Relaxed structures: Cu3AgGa2Al2Te8

Biaxial strain was applied to Cu3AgGa2Al2Te8 in the (001) plane. Positive strain is tensile. Indices refer to the conventional cell of the ordered crystal (C2). On the tetragonal axes of the simpler crystal in which Ag and Cu aren't told apart, (001) is of the type {110}. The atoms and the rest of the lattice relaxed, so that the only stress is the imposed one.

Cu3AgGa2Al2Te8 (C2), -0.8% biaxial strain in the (001) plane, relaxed in HSE06 (VASP):
{"group": "C2", "cell": {"a": 8.51, "b": 12.327, "c": 8.631, "beta": 90.01}, "sites": [["Ag", "2a", 0, 0.998, 0], ["Al", "4c", 0.2497, 0.2496, 0.7469], ["Cu", "2a", 0, 0.4963, 0], ["Cu", "2b", 0, 0.0023, 0.5], ["Cu", "2b", 0, 0.499, 0.5], ["Ga", "4c", 0.2498, 0.2497, 0.2532], ["Te", "4c", 0.0007, 0.3796, 0.7492], ["Te", "4c", 0.001, 0.8753, 0.2633], ["Te", "4c", 0.2389, 0.6282, 0.0008], ["Te", "4c", 0.2492, 0.1198, 0.5007]]}

Cu3AgGa2Al2Te8 (C2), -0.8% biaxial strain in the (001) plane, relaxed in PBEsol (GPAW):
{"group": "C2", "cell": {"a": 8.454, "b": 12.024, "c": 8.593, "beta": 90.01}, "sites": [["Ag", "2a", 0, 0.9988, 0], ["Al", "4c", 0.2495, 0.2494, 0.747], ["Cu", "2a", 0, 0.4955, 0], ["Cu", "2b", 0, 0.0022, 0.5], ["Cu", "2b", 0, 0.4985, 0.5], ["Ga", "4c", 0.2499, 0.2496, 0.2536], ["Te", "4c", 0.0002, 0.3836, 0.7493], ["Te", "4c", 0.0008, 0.8789, 0.2631], ["Te", "4c", 0.2378, 0.6249, 0.0002], ["Te", "4c", 0.2497, 0.116, 0.5005]]}

Cu3AgGa2Al2Te8 (C2), -0.8% biaxial strain in the (001) plane, relaxed in r2SCAN (VASP):
{"group": "C2", "cell": {"a": 8.493, "b": 12.18, "c": 8.621, "beta": 90.01}, "sites": [["Ag", "2a", 0, 0.998, 0], ["Al", "4c", 0.2494, 0.2495, 0.7472], ["Cu", "2a", 0, 0.4961, 0], ["Cu", "2b", 0, 0.0021, 0.5], ["Cu", "2b", 0, 0.4993, 0.5], ["Ga", "4c", 0.2495, 0.2497, 0.2541], ["Te", "4c", 0.0006, 0.3819, 0.7492], ["Te", "4c", 0.0009, 0.8765, 0.2641], ["Te", "4c", 0.238, 0.627, 0.0001], ["Te", "4c", 0.2491, 0.1177, 0.5011]]}

Cu3AgGa2Al2Te8 (C2), +0.8% biaxial strain in the (001) plane, relaxed in HSE06 (VASP):
{"group": "C2", "cell": {"a": 8.647, "b": 12.525, "c": 8.504, "beta": 90.0}, "sites": [["Ag", "2a", 0, 0.9977, 0], ["Al", "4c", 0.2499, 0.2497, 0.7469], ["Cu", "2a", 0, 0.5025, 0], ["Cu", "2b", 0, 0.4995, 0.5], ["Cu", "2b", 0, 0.996, 0.5], ["Ga", "4c", 0.2494, 0.2497, 0.2537], ["Te", "4c", 0.0006, 0.6228, 0.2509], ["Te", "4c", 0.0012, 0.1263, 0.7374], ["Te", "4c", 0.2382, 0.3727, 0.9994], ["Te", "4c", 0.2494, 0.8811, 0.4989]]}

Cu3AgGa2Al2Te8 (C2), +0.8% biaxial strain in the (001) plane, relaxed in PBEsol (GPAW):
{"group": "C2", "cell": {"a": 8.591, "b": 12.218, "c": 8.479, "beta": 90.0}, "sites": [["Ag", "2a", 0, 0.9978, 0], ["Al", "4c", 0.2498, 0.7498, 0.2533], ["Cu", "2a", 0, 0.5025, 0], ["Cu", "2b", 0, 0.4996, 0.5], ["Cu", "2b", 0, 0.9962, 0.5], ["Ga", "4c", 0.2497, 0.2497, 0.2538], ["Te", "4c", 0.0002, 0.6183, 0.2508], ["Te", "4c", 0.0008, 0.1227, 0.7372], ["Te", "4c", 0.2376, 0.3763, 0.9997], ["Te", "4c", 0.2495, 0.8852, 0.4995]]}

Cu3AgGa2Al2Te8 (C2), +0.8% biaxial strain in the (001) plane, relaxed in r2SCAN (VASP):
{"group": "C2", "cell": {"a": 8.63, "b": 12.376, "c": 8.52, "beta": 90.0}, "sites": [["Ag", "2a", 0, 0.9977, 0], ["Al", "4c", 0.2498, 0.2497, 0.7471], ["Cu", "2a", 0, 0.5025, 0], ["Cu", "2b", 0, 0.5, 0.5], ["Cu", "2b", 0, 0.996, 0.5], ["Ga", "4c", 0.2496, 0.2499, 0.2546], ["Te", "4c", 0.0006, 0.6203, 0.2507], ["Te", "4c", 0.001, 0.1247, 0.7366], ["Te", "4c", 0.2372, 0.3739, 0.9998], ["Te", "4c", 0.2494, 0.8834, 0.4986]]}

Cu3AgGa2Al2Te8 (C2), +1.6% biaxial strain in the (001) plane, relaxed in HSE06 (VASP):
{"group": "C2", "cell": {"a": 8.716, "b": 12.625, "c": 8.499, "beta": 90.01}, "sites": [["Ag", "2a", 0, 0.9966, 0], ["Al", "4c", 0.2497, 0.2495, 0.747], ["Cu", "2a", 0, 0.5021, 0], ["Cu", "2b", 0, 0.4992, 0.5], ["Cu", "2b", 0, 0.9956, 0.5], ["Ga", "4c", 0.2492, 0.2496, 0.2538], ["Te", "4c", 0.0006, 0.6235, 0.251], ["Te", "4c", 0.0013, 0.1269, 0.7377], ["Te", "4c", 0.2381, 0.3727, 0.9994], ["Te", "4c", 0.2493, 0.881, 0.4987]]}

Cu3AgGa2Al2Te8 (C2), +1.6% biaxial strain in the (001) plane, relaxed in PBEsol (GPAW):
{"group": "C2", "cell": {"a": 8.659, "b": 12.315, "c": 8.422, "beta": 90.01}, "sites": [["Ag", "2b", 0, 0.4958, 0.5], ["Al", "4c", 0.25, 0.7493, 0.2466], ["Cu", "2a", 0, 0.4955, 0], ["Cu", "2a", 0, 0.9988, 0], ["Cu", "2b", 0, 0.0016, 0.5], ["Ga", "4c", 0.2495, 0.7495, 0.754], ["Te", "4c", 0.0003, 0.1192, 0.7508], ["Te", "4c", 0.0009, 0.6235, 0.2376], ["Te", "4c", 0.2374, 0.8769, 0.4995], ["Te", "4c", 0.2495, 0.3858, 0.9992]]}

Cu3AgGa2Al2Te8 (C2), +1.6% biaxial strain in the (001) plane, relaxed in r2SCAN (VASP):
{"group": "C2", "cell": {"a": 8.698, "b": 12.474, "c": 8.473, "beta": 90.01}, "sites": [["Ag", "2a", 0, 0.9958, 0], ["Al", "4c", 0.2497, 0.2494, 0.7467], ["Cu", "2a", 0, 0.502, 0], ["Cu", "2b", 0, 0.4993, 0.5], ["Cu", "2b", 0, 0.9954, 0.5], ["Ga", "4c", 0.2489, 0.2497, 0.2542], ["Te", "4c", 0.0005, 0.6213, 0.2507], ["Te", "4c", 0.0013, 0.1253, 0.737], ["Te", "4c", 0.2369, 0.3743, 0.9994], ["Te", "4c", 0.2494, 0.8837, 0.4988]]}

Cu3AgGa2Al2Te8 (C2), +1.6% biaxial strain in the (001) plane, other dimensions held, relaxed in HSE06 (VASP):
{"group": "C2", "cell": {"a": 8.716, "b": 12.625, "c": 8.584, "beta": 90.0}, "sites": [["Ag", "2a", 0, 0.9977, 0], ["Al", "4c", 0.2496, 0.2497, 0.747], ["Cu", "2a", 0, 0.5025, 0], ["Cu", "2b", 0, 0.4999, 0.5], ["Cu", "2b", 0, 0.9962, 0.5], ["Ga", "4c", 0.2492, 0.2498, 0.2536], ["Te", "4c", 0.0007, 0.6232, 0.2509], ["Te", "4c", 0.0013, 0.1265, 0.7376], ["Te", "4c", 0.2384, 0.3722, 0.9992], ["Te", "4c", 0.2493, 0.8805, 0.4988]]}

Cu3AgGa2Al2Te8 (C2), +1.6% biaxial strain in the (001) plane, other dimensions held, relaxed in PBEsol (GPAW):
{"group": "C2", "cell": {"a": 8.659, "b": 12.315, "c": 8.534, "beta": 90.0}, "sites": [["Ag", "2b", 0, 0.5023, 0.5], ["Al", "4c", 0.25, 0.2503, 0.7533], ["Cu", "2a", 0, 0.0003, 0], ["Cu", "2a", 0, 0.5036, 0], ["Cu", "2b", 0, 0.9978, 0.5], ["Ga", "4c", 0.2496, 0.2503, 0.2463], ["Te", "4c", 0.0004, 0.8816, 0.2493], ["Te", "4c", 0.0008, 0.3771, 0.7626], ["Te", "4c", 0.2378, 0.1237, 0.5005], ["Te", "4c", 0.2494, 0.6149, 0.0006]]}

Cu3AgGa2Al2Te8 (C2), +1.6% biaxial strain in the (001) plane, other dimensions held, relaxed in r2SCAN (VASP):
{"group": "C2", "cell": {"a": 8.698, "b": 12.474, "c": 8.57, "beta": 90.0}, "sites": [["Ag", "2a", 0, 0.0025, 0], ["Al", "4c", 0.2496, 0.7503, 0.2531], ["Cu", "2a", 0, 0.4978, 0], ["Cu", "2b", 0, 0.004, 0.5], ["Cu", "2b", 0, 0.4998, 0.5], ["Ga", "4c", 0.2493, 0.7501, 0.7457], ["Te", "4c", 0.0007, 0.3793, 0.7494], ["Te", "4c", 0.0011, 0.8751, 0.2633], ["Te", "4c", 0.2373, 0.6262, 0.0005], ["Te", "4c", 0.2494, 0.1168, 0.5014]]}
